Relaxed structures from a DFT study of interstitial Mn in InP (F-43m)

They can include metastable forms and reference structures, such as a clean host or a free molecule. Learned potentials proposed many of the starting structures, and made any amorphous part.

A periodic cell (In27MnP27, charge +5, net moment 4 μB), relaxed in HSE06:
55
Lattice="-8.8286 0 8.8286 0 8.8286 8.8286 -8.8286 8.8286 0" pbc="T T T"
In -0.047 0.049 0.04
In -2.911 2.927 0.033
In -5.883 5.889 0.148
In -2.899 0.051 2.893
In -0.04 2.918 2.9
In -5.878 2.958 2.957
In -8.813 5.9 2.958
In -2.957 5.884 2.961
In -5.89 8.828 2.959
P -4.417 4.397 4.424
P -7.348 7.336 4.42
P -10.291 10.287 4.437
In -5.886 0.144 5.882
In -8.817 2.958 5.893
In -2.953 2.954 5.88
In -11.622 5.889 5.887
In -5.882 5.896 5.89
In -0.152 5.887 5.881
In -8.81 8.827 5.88
In -2.955 8.831 5.896
In -5.882 11.645 5.889
P -7.348 4.397 7.353
P -4.414 7.339 7.357
P -10.273 7.362 7.379
P -13.214 10.299 7.386
P -7.372 10.264 7.377
P -10.317 13.204 7.385
In -5.893 2.954 8.817
In -8.811 5.884 8.814
In -2.953 5.899 8.817
In -11.757 8.838 8.842
In -5.875 8.83 8.817
In -8.827 11.774 8.836
P -10.3 4.428 10.3
P -13.219 7.361 10.325
P -7.377 7.366 10.276
P -16.164 10.286 10.307
P -10.297 10.286 10.3
P -4.431 10.292 10.298
P -13.216 13.204 10.281
P -7.376 13.206 10.325
P -10.295 16.155 10.305
In -5.889 5.887 11.618
In -8.838 8.841 11.762
In -11.764 11.773 11.77
P -10.323 7.366 13.223
P -13.222 10.265 13.226
P -7.381 10.303 13.219
P -10.275 13.205 13.221
P -16.157 13.246 13.273
P -13.253 16.141 13.263
Mn -14.721 14.745 14.709
P -10.303 10.292 16.169
P -13.264 13.248 16.161
P -16.167 16.142 16.176

A periodic cell (In27MnP27, charge +4, net moment 5 μB), relaxed in HSE06:
55
Lattice="-8.8286 0 8.8286 0 8.8286 8.8286 -8.8286 8.8286 0" pbc="T T T"
In -0.046 0.055 0.047
In -2.915 2.924 0.031
In -5.893 5.896 0.136
In -2.9 0.056 2.901
In -0.032 2.922 2.915
In -5.885 2.962 2.955
In -8.821 5.898 2.955
In -2.957 5.886 2.958
In -5.894 8.825 2.958
P -4.418 4.398 4.423
P -7.354 7.335 4.423
P -10.297 10.29 4.443
In -5.888 0.147 5.887
In -8.822 2.962 5.889
In -2.952 2.96 5.889
In -11.638 5.897 5.883
In -5.886 5.894 5.891
In -0.138 5.897 5.893
In -8.82 8.827 5.883
In -2.954 8.827 5.895
In -5.887 11.645 5.888
P -7.355 4.398 7.357
P -4.417 7.336 7.358
P -10.282 7.362 7.383
P -13.222 10.307 7.384
P -7.375 10.265 7.379
P -10.317 13.212 7.381
In -5.89 2.961 8.824
In -8.819 5.886 8.819
In -2.951 5.897 8.824
In -11.768 8.845 8.839
In -5.879 8.827 8.821
In -8.831 11.777 8.834
P -10.301 4.425 10.304
P -13.223 7.362 10.324
P -7.38 7.364 10.283
P -16.162 10.289 10.308
P -10.304 10.292 10.301
P -4.439 10.291 10.299
P -13.224 13.212 10.286
P -7.377 13.212 10.321
P -10.3 16.154 10.305
In -5.882 5.898 11.638
In -8.84 8.847 11.763
In -11.772 11.778 11.772
P -10.321 7.364 13.223
P -13.226 10.264 13.229
P -7.383 10.307 13.222
P -10.284 13.212 13.226
P -16.162 13.247 13.271
P -13.259 16.156 13.263
Mn -14.72 14.739 14.712
P -10.304 10.29 16.164
P -13.268 13.249 16.163
P -16.17 16.156 16.172

A periodic cell (In27MnP27, charge +2, net moment 5 μB), relaxed in DD-RSH-CAM:
55
Lattice="-8.8286 0 8.8286 0 8.8286 8.8286 -8.8286 8.8286 0" pbc="T T T"
In -0.043 0.049 0.044
In -2.908 2.909 0.039
In -5.889 5.89 0.143
In -2.903 0.049 2.904
In -0.04 2.909 2.907
In -5.881 2.954 2.955
In -8.822 5.893 2.955
In -2.958 5.875 2.959
In -5.897 8.813 2.959
P -4.419 4.41 4.423
P -7.355 7.344 4.423
P -10.296 10.297 4.439
In -5.888 0.146 5.888
In -8.821 2.954 5.895
In -2.953 2.954 5.883
In -11.632 5.89 5.888
In -5.887 5.882 5.888
In -0.143 5.89 5.888
In -8.818 8.815 5.88
In -2.958 8.814 5.897
In -5.888 11.631 5.888
P -7.354 4.411 7.356
P -4.419 7.344 7.357
P -10.278 7.376 7.386
P -13.219 10.319 7.386
P -7.378 10.272 7.381
P -10.32 13.219 7.381
In -5.894 2.954 8.822
In -8.817 5.875 8.818
In -2.953 5.893 8.823
In -11.766 8.836 8.84
In -5.878 8.814 8.818
In -8.832 11.768 8.834
P -10.302 4.433 10.303
P -13.219 7.375 10.327
P -7.383 7.377 10.279
P -16.164 10.296 10.308
P -10.302 10.305 10.303
P -4.437 10.297 10.299
P -13.224 13.22 10.283
P -7.378 13.219 10.324
P -10.3 16.166 10.304
In -5.887 5.891 11.633
In -8.839 8.838 11.764
In -11.772 11.768 11.772
P -10.324 7.377 13.22
P -13.224 10.272 13.226
P -7.384 10.318 13.221
P -10.281 13.219 13.226
P -16.175 13.244 13.257
P -13.247 16.175 13.252
Mn -14.716 14.728 14.716
P -10.305 10.297 16.166
P -13.255 13.246 16.178
P -16.181 16.174 16.184

A periodic cell (In27MnP27, net moment 5 μB), relaxed in DD-RSH-CAM:
55
Lattice="-8.8286 0 8.8286 0 8.8286 8.8286 -8.8286 8.8286 0" pbc="T T T"
In -2.916 2.915 0.033
In -5.912 5.864 0.131
In -8.814 8.825 0.05
In -5.884 2.948 2.941
In -8.828 5.899 2.948
In -2.955 5.886 2.936
In -5.894 8.832 2.939
In -8.835 11.732 2.938
In -11.726 8.821 2.965
P -4.428 4.427 4.414
P -7.362 7.372 4.413
P -10.306 10.316 4.438
In -5.92 0.08 5.857
In -8.832 2.948 5.895
In -2.959 2.964 5.885
In -11.627 5.865 5.877
In -5.89 5.913 5.883
In -0.09 5.904 5.866
In -8.833 8.832 5.882
In -5.881 11.607 5.905
P -7.358 4.429 7.347
P -13.255 10.312 7.346
P -10.29 7.377 7.37
P -4.413 7.367 7.363
P -7.382 10.261 7.394
P -10.321 13.248 7.364
In -5.888 2.964 8.813
In -8.836 5.883 8.823
In -2.939 5.911 8.838
In -11.793 8.837 8.812
In -8.84 11.787 8.822
In -5.866 8.835 8.853
P -10.292 4.418 10.314
P -13.241 7.371 10.305
P -7.388 7.376 10.284
P -16.164 10.318 10.296
P -10.328 10.312 10.282
P -4.404 10.289 10.333
P -13.242 13.249 10.284
P -7.393 13.223 10.331
P -10.295 16.187 10.311
In -5.913 5.903 11.687
In -8.851 8.85 11.753
In -11.784 11.789 11.767
P -10.322 7.376 13.217
P -13.217 10.267 13.225
P -7.387 10.32 13.216
P -10.271 13.223 13.213
P -16.171 13.215 13.265
P -13.255 16.162 13.258
In -11.755 8.838 14.738
Mn -14.674 14.625 14.752
P -10.274 10.292 16.2
P -13.244 13.233 16.18
P -16.18 16.171 16.171

A periodic cell (In27MnP27, charge -1, net moment 4 μB), relaxed in DD-RSH-CAM:
55
Lattice="-8.8286 0 8.8286 0 8.8286 8.8286 -8.8286 8.8286 0" pbc="T T T"
In -2.839 0.031 2.84
In -8.724 5.876 2.876
P -4.388 4.383 4.394
P -7.332 7.339 4.399
P -10.249 10.293 4.382
In -11.494 5.879 5.798
In -14.649 8.822 5.827
In -5.861 5.863 5.865
In -8.837 8.777 5.865
In -11.75 11.742 5.867
In -8.849 14.66 5.873
In -6.003 11.455 5.994
P -7.33 4.382 7.333
P -4.391 7.338 7.336
P -13.193 10.235 7.327
P -10.257 13.182 7.334
P -10.283 7.372 7.407
P -7.488 10.168 7.503
In -2.867 5.875 8.727
In -8.786 5.868 8.801
In -5.856 8.769 8.845
In -14.661 11.728 8.751
In -11.688 8.9 8.919
In -5.876 14.668 8.851
In -8.951 11.69 8.956
P -13.12 13.179 10.092
P -10.224 16.161 10.23
P -10.275 4.398 10.269
P -13.213 7.326 10.263
P -7.383 7.36 10.302
P -16.131 10.274 10.26
P -4.378 10.297 10.251
P -7.331 13.184 10.262
P -10.494 10.451 10.505
In -5.767 5.852 11.495
In -14.686 8.771 11.738
In -8.907 8.893 11.69
In -17.618 11.748 11.715
In -11.754 5.875 11.755
In -5.865 11.744 11.753
In -12.458 12.452 12.46
P -10.106 13.208 13.142
P -10.261 7.326 13.215
P -7.321 10.236 13.199
P -13.132 16.268 13.163
P -13.293 10.176 13.282
P -16.215 13.147 13.309
Mn -14.134 14.14 14.117
In -11.742 8.779 14.679
In -8.755 11.735 14.657
P -10.264 10.28 16.125
P -16.126 16.134 16.124
P -13.313 13.178 16.19
In -8.768 8.82 17.588
In -11.728 11.758 17.602

A periodic cell (In27MnP27, charge -3, net moment 4 μB), relaxed in DD-RSH-CAM:
55
Lattice="-8.8286 0 8.8286 0 8.8286 8.8286 -8.8286 8.8286 0" pbc="T T T"
In -2.9 0.088 2.87
In -5.89 2.981 2.92
In -8.779 5.945 2.963
P -4.402 4.442 4.398
P -7.321 7.446 4.385
P -10.259 10.381 4.356
In -8.787 2.972 5.827
In -11.58 5.961 5.807
In -14.642 8.818 5.831
In -8.821 8.894 5.835
In -2.918 2.981 5.874
In -5.867 5.955 5.856
In -8.704 14.605 5.946
In -6.9 12.327 6.944
P -7.332 4.449 7.319
P -10.224 7.414 7.344
P -4.391 7.442 7.314
P -13.2 10.287 7.313
P -10.299 13.215 7.397
P -7.67 10.055 7.7
In -5.944 14.507 8.642
In -2.917 5.95 8.739
In -8.768 0.028 8.77
In -5.84 2.962 8.752
In -8.766 5.944 8.835
In -11.785 8.783 8.82
In -5.849 8.828 8.875
In -9.034 11.721 9.077
P -13.142 13.237 10.139
P -10.281 4.436 10.243
P -13.296 7.229 10.166
P -16.13 10.314 10.242
P -4.374 10.399 10.23
P -10.257 16.23 10.254
P -7.243 7.31 10.367
P -7.416 13.248 10.354
P -10.424 10.182 10.464
In -8.76 2.994 11.689
In -11.758 5.917 11.725
In -14.635 8.798 11.66
In -14.52 14.628 11.736
In -8.778 8.755 11.805
In -11.843 11.801 11.823
P -16.141 13.264 13.109
P -13.272 10.186 13.223
P -7.307 10.287 13.224
P -10.219 13.257 13.17
P -13.13 16.233 13.18
P -10.227 7.254 13.277
Mn -13.922 12.417 13.839
In -11.703 8.84 14.625
P -13.028 13.31 15.974
P -10.25 10.306 16.126
P -16.132 16.242 16.142
In -11.732 11.847 17.521

A periodic cell (In27MnP27, charge +5, net moment 4 μB), relaxed in DD-RSH-CAM:
55
Lattice="-8.8286 0 8.8286 0 8.8286 8.8286 -8.8286 8.8286 0" pbc="T T T"
In -0.026 0.021 0.028
In -2.901 2.924 0.026
In -5.901 5.892 0.182
In -2.888 0.029 2.882
In -0.044 2.9 2.871
In -8.803 5.885 2.95
In -5.882 2.94 2.963
In -2.958 5.878 2.959
In -5.884 8.829 2.957
P -4.411 4.381 4.413
P -7.336 7.322 4.411
P -10.285 10.279 4.436
In -5.874 0.096 5.874
In -8.794 2.942 5.879
In -2.955 2.941 5.878
In -11.573 5.899 5.854
In -5.872 5.885 5.878
In -0.177 5.899 5.893
In -8.789 8.824 5.869
In -2.952 8.831 5.891
In -5.876 11.638 5.874
P -7.333 4.382 7.341
P -4.404 7.323 7.344
P -10.248 7.365 7.374
P -13.21 10.272 7.365
P -7.359 10.268 7.368
P -10.315 13.184 7.371
In -5.862 2.942 8.791
In -8.789 5.878 8.794
In -2.938 5.885 8.804
In -11.755 8.83 8.826
In -5.857 8.828 8.797
In -8.832 11.763 8.832
P -7.366 7.37 10.249
P -10.291 4.44 10.287
P -13.21 7.362 10.329
P -16.141 10.283 10.288
P -10.291 10.26 10.289
P -4.428 10.287 10.291
P -13.194 13.184 10.257
P -7.376 13.18 10.325
P -10.284 16.134 10.292
In -5.851 5.892 11.561
In -8.826 8.834 11.753
In -11.744 11.767 11.752
P -10.33 7.37 13.206
P -13.21 10.269 13.216
P -7.367 10.272 13.216
P -10.254 13.184 13.21
P -16.105 13.333 13.292
P -13.29 16.065 13.295
Mn -14.701 14.619 14.704
P -13.277 13.323 16.132
P -16.114 16.071 16.12
P -10.287 10.285 16.157

A periodic cell (In27MnP27, charge -2, net moment 3 μB), relaxed in DD-RSH-CAM:
55
Lattice="-8.8286 0 8.8286 0 8.8286 8.8286 -8.8286 8.8286 0" pbc="T T T"
In -8.723 5.852 2.879
In -5.855 8.743 2.902
In -8.795 11.73 2.933
P -4.391 4.396 4.393
P -7.339 7.331 4.396
P -10.284 10.267 4.403
In -11.491 5.836 5.843
In -5.868 5.867 5.874
In -8.815 8.79 5.873
In -2.909 8.757 5.858
In -5.897 11.5 5.898
In -11.757 11.747 5.873
P -7.34 4.384 7.347
P -4.39 7.331 7.35
P -13.208 10.245 7.324
P -10.248 13.202 7.312
P -10.265 7.378 7.4
P -7.42 10.228 7.423
In -11.701 14.682 8.74
In -14.682 5.873 8.843
In -8.81 5.858 8.821
In -5.869 8.793 8.823
In -14.677 11.719 8.766
In -11.679 8.908 8.896
In -8.902 11.701 8.9
P -13.144 13.176 10.107
P -7.309 13.199 10.245
P -10.273 4.365 10.289
P -13.193 7.339 10.253
P -7.393 7.383 10.275
P -16.141 10.269 10.282
P -4.39 10.266 10.287
P -10.252 16.148 10.264
P -10.457 10.475 10.45
In -5.839 5.826 11.491
In -11.743 5.878 11.745
In -8.903 8.914 11.676
In -11.715 17.638 11.724
In -5.869 11.748 11.755
In -12.455 12.425 12.463
P -10.261 7.348 13.197
P -13.24 10.103 13.229
P -7.327 10.25 13.204
P -16.238 13.249 13.232
P -10.103 13.192 13.151
P -13.197 16.219 13.193
Mn -14.093 14.069 14.104
In -8.851 5.87 14.673
In -5.849 8.821 14.669
In -8.764 11.728 14.676
P -10.283 10.279 16.142
P -13.23 13.255 16.247
P -16.159 16.155 16.152
In -8.8 8.826 17.624
In -11.752 11.742 17.633

A periodic cell (In27MnP27, charge +3, net moment 4 μB), relaxed in DD-RSH-CAM:
55
Lattice="-8.8286 0 8.8286 0 8.8286 8.8286 -8.8286 8.8286 0" pbc="T T T"
In -2.923 2.928 0.047
In -0.062 0.074 0.062
In -5.904 5.908 0.152
In -2.907 0.074 2.907
In -0.047 2.928 2.922
In -5.895 2.969 2.964
In -8.834 5.906 2.964
In -2.968 5.888 2.969
In -5.907 8.826 2.97
P -4.43 4.413 4.434
P -7.366 7.348 4.434
P -10.304 10.304 4.455
In -5.898 0.165 5.898
In -8.835 2.968 5.902
In -2.961 2.968 5.897
In -11.645 5.906 5.893
In -5.899 5.894 5.901
In -0.152 5.907 5.905
In -8.829 8.827 5.894
In -2.968 8.825 5.907
In -5.897 11.644 5.898
P -7.366 4.412 7.369
P -4.429 7.347 7.369
P -10.292 7.379 7.396
P -13.23 10.325 7.397
P -7.386 10.279 7.39
P -10.328 13.226 7.393
In -5.902 2.969 8.837
In -8.828 5.889 8.829
In -2.96 5.906 8.836
In -5.891 8.826 8.83
In -8.841 11.781 8.843
In -11.776 8.85 8.852
P -10.312 4.44 10.313
P -13.231 7.379 10.337
P -7.393 7.379 10.294
P -16.172 10.304 10.321
P -10.314 10.312 10.313
P -4.454 10.304 10.307
P -13.233 13.226 10.296
P -7.389 13.227 10.332
P -10.311 16.172 10.316
In -5.891 5.907 11.646
In -8.853 8.852 11.774
In -11.784 11.781 11.784
P -10.333 7.38 13.231
P -13.235 10.276 13.238
P -7.396 10.324 13.23
P -10.294 13.226 13.235
P -16.182 13.253 13.274
P -13.258 16.185 13.262
Mn -14.729 14.754 14.725
P -10.319 10.304 16.173
P -13.271 13.255 16.183
P -16.193 16.186 16.195

A periodic cell (In27MnP27, charge +5, net moment 4 μB), relaxed in DD-RSH-CAM:
55
Lattice="-8.8286 0 8.8286 0 8.8286 8.8286 -8.8286 8.8286 0" pbc="T T T"
In -0.037 0.041 0.034
In -2.913 2.928 0.03
In -5.887 5.892 0.141
In -2.906 0.042 2.906
In -0.032 2.922 2.909
In -5.877 2.958 2.952
In -8.817 5.901 2.954
In -2.955 5.883 2.957
In -5.892 8.829 2.955
P -4.414 4.396 4.424
P -7.349 7.335 4.42
P -10.293 10.287 4.43
In -5.885 0.146 5.884
In -8.821 2.957 5.893
In -2.947 2.953 5.881
In -11.629 5.893 5.883
In -5.882 5.893 5.889
In -0.145 5.89 5.886
In -8.815 8.829 5.878
In -2.953 8.831 5.896
In -5.884 11.643 5.887
P -7.348 4.395 7.355
P -4.413 7.337 7.359
P -10.272 7.363 7.379
P -13.214 10.304 7.386
P -7.374 10.261 7.378
P -10.317 13.204 7.385
In -5.891 2.953 8.823
In -8.814 5.883 8.816
In -2.949 5.899 8.822
In -11.758 8.838 8.841
In -5.874 8.831 8.819
In -8.827 11.774 8.835
P -10.298 4.423 10.302
P -13.22 7.362 10.326
P -7.376 7.366 10.275
P -16.17 10.287 10.306
P -10.297 10.286 10.3
P -4.425 10.29 10.299
P -13.216 13.205 10.281
P -7.377 13.207 10.325
P -10.296 16.158 10.304
In -5.885 5.891 11.626
In -8.837 8.841 11.762
In -11.765 11.773 11.769
P -10.324 7.366 13.224
P -13.222 10.262 13.225
P -7.38 10.308 13.219
P -10.275 13.206 13.22
P -13.241 16.163 13.245
P -16.174 13.231 13.255
Mn -14.719 14.737 14.709
P -10.302 10.291 16.175
P -13.251 13.234 16.175
P -16.183 16.163 16.187

A periodic cell (In27MnP27, charge +4, net moment 5 μB), relaxed in DD-RSH-CAM:
55
Lattice="-8.8286 0 8.8286 0 8.8286 8.8286 -8.8286 8.8286 0" pbc="T T T"
In -0.049 0.055 0.05
In -2.91 2.919 0.036
In -5.894 5.897 0.139
In -2.897 0.056 2.898
In -0.037 2.917 2.911
In -5.885 2.961 2.955
In -8.822 5.899 2.953
In -2.958 5.885 2.959
In -5.895 8.825 2.958
P -4.419 4.398 4.424
P -7.355 7.334 4.423
P -10.297 10.29 4.443
In -5.888 0.147 5.887
In -8.822 2.961 5.889
In -2.952 2.96 5.889
In -11.634 5.897 5.881
In -5.886 5.894 5.891
In -0.141 5.898 5.894
In -8.82 8.827 5.883
In -2.954 8.827 5.896
In -5.887 11.644 5.888
P -7.354 4.398 7.357
P -4.417 7.335 7.358
P -10.281 7.364 7.384
P -13.221 10.308 7.385
P -7.375 10.264 7.379
P -10.319 13.211 7.383
In -5.89 2.96 8.825
In -8.818 5.885 8.819
In -2.95 5.899 8.826
In -11.768 8.845 8.839
In -5.878 8.827 8.821
In -8.831 11.777 8.834
P -10.301 4.426 10.304
P -13.222 7.363 10.325
P -7.381 7.365 10.281
P -16.162 10.289 10.307
P -10.304 10.293 10.301
P -4.439 10.291 10.3
P -13.222 13.211 10.283
P -7.379 13.211 10.323
P -10.3 16.156 10.305
In -5.881 5.898 11.635
In -8.84 8.848 11.763
In -11.772 11.778 11.772
P -10.322 7.366 13.221
P -13.225 10.263 13.228
P -7.384 10.308 13.22
P -10.282 13.21 13.224
P -13.246 16.17 13.25
P -16.175 13.238 13.258
Mn -14.72 14.738 14.712
P -10.303 10.29 16.164
P -13.255 13.239 16.176
P -16.183 16.171 16.185

A periodic cell (In27MnP27, charge +1, net moment 6 μB), relaxed in DD-RSH-CAM:
55
Lattice="-8.8286 0 8.8286 0 8.8286 8.8286 -8.8286 8.8286 0" pbc="T T T"
In -0.041 0.035 0.042
In -2.942 2.951 0.011
In -5.899 5.904 0.123
In -2.911 0.035 2.903
In -8.827 5.895 2.948
In -5.907 8.817 2.944
In -5.88 2.947 2.951
In -2.954 5.877 2.955
P -4.422 4.412 4.422
P -7.357 7.347 4.42
P -10.297 10.305 4.423
In -5.889 0.109 5.886
In -8.825 2.946 5.899
In -2.95 2.949 5.878
In -11.646 5.903 5.879
In -5.887 5.887 5.889
In -0.112 5.897 5.894
In -8.832 8.82 5.869
In -2.937 8.816 5.908
In -5.884 11.598 5.892
P -7.353 4.413 7.354
P -4.416 7.348 7.36
P -10.276 7.375 7.382
P -13.225 10.317 7.378
P -7.381 10.254 7.386
P -10.317 13.22 7.376
In -5.896 2.949 8.825
In -8.819 5.877 8.824
In -2.948 5.892 8.828
In -11.769 8.834 8.834
In -5.868 8.815 8.839
In -8.83 11.769 8.833
P -10.307 4.437 10.297
P -13.223 7.373 10.324
P -7.379 7.369 10.289
P -16.177 10.304 10.307
P -10.302 10.302 10.303
P -4.426 10.305 10.3
P -13.229 13.221 10.288
P -7.374 13.223 10.322
P -10.303 16.165 10.303
In -8.852 2.946 11.747
In -5.883 5.896 11.668
In -8.835 8.837 11.769
In -11.771 11.77 11.774
P -10.317 7.37 13.224
P -13.218 10.253 13.222
P -7.378 10.317 13.228
P -10.28 13.222 13.23
P -16.144 13.225 13.296
P -13.24 16.185 13.253
Mn -14.707 14.7 14.727
P -13.297 13.26 16.128
P -10.305 10.306 16.183
P -16.187 16.188 16.187
